Relaxed structures: Sc2InGaO6

The Sc and In atoms of Sc2InGaO6 were arranged in different patterns on the sites that they share. All patterns used one cell of 20 atoms with 6 of these sites, and the atoms and the lattice relaxed.

Sc2InGaO6 (Cm), Cm order with 29% unlike pairs, relaxed in PBE:
{"group": "Cm", "cell": {"a": 11.463, "b": 3.217, "c": 7.084, "beta": 106.24}, "sites": [["Ga", "2a", 0.141, 0.5, 0.3697], ["In", "2a", 0.3516, 0, 0.6617], ["O", "2a", 0.0343, 0.5, 0.7962], ["O", "2a", 0.1463, 0, 0.5257], ["O", "2a", 0.2268, 0, 0.1282], ["O", "2a", 0.2939, 0.5, 0.8492], ["O", "2a", 0.3224, 0.5, 0.4489], ["O", "2a", 0.4823, 0, 0.214], ["Sc", "2a", 0.1427, 0, 0.8392], ["Sc", "2a", 0.3586, 0.5, 0.1673]]}

Sc2InGaO6 (Cm), Cm order with 57% unlike pairs, relaxed in PBE:
{"group": "Cm", "cell": {"a": 13.267, "b": 3.289, "c": 6.156, "beta": 102.94}, "sites": [["Ga", "2a", 0.0912, 0.5, 0.791], ["In", "2a", 0.3423, 0.5, 0.6836], ["O", "2a", 0.0148, 0, 0.7496], ["O", "2a", 0.1548, 0.5, 0.0972], ["O", "2a", 0.1674, 0.5, 0.564], ["O", "2a", 0.3221, 0, 0.4304], ["O", "2a", 0.3405, 0, 0.9014], ["O", "2a", 0.497, 0.5, 0.2623], ["Sc", "2a", 0.1548, 0, 0.3079], ["Sc", "2a", 0.415, 0, 0.2125]]}

Sc2InGaO6 (P1), P1 order with 50% unlike pairs, relaxed in PBE:
20
Lattice="1.3953 -1.4958 5.6265 6.4053 0.3054 -0.1532 3.5378 7.0348 -0.0954" pbc="T T T"
O 8.185 5.701 0.063
O 4.964 5.606 0.15
Sc 6.594 5.524 1.351
Sc 4.916 2.098 1.537
Sc 3.383 5.367 1.458
In 1.714 1.925 1.621
O 6.426 3.46 1.582
O 3.327 3.332 1.744
O 6.351 0.636 2.234
O 3.26 0.487 2.259
O 5.307 5.216 3.109
O 8.518 5.398 3.069
O 7.898 2.674 3.735
O 4.718 2.482 3.813
Ga 9.451 3.846 3.813
In 7.909 0.414 3.925
Ga 6.202 3.689 3.928
Sc 4.738 0.258 3.954
O 3.232 0.081 5.22
O 6.292 0.248 5.216
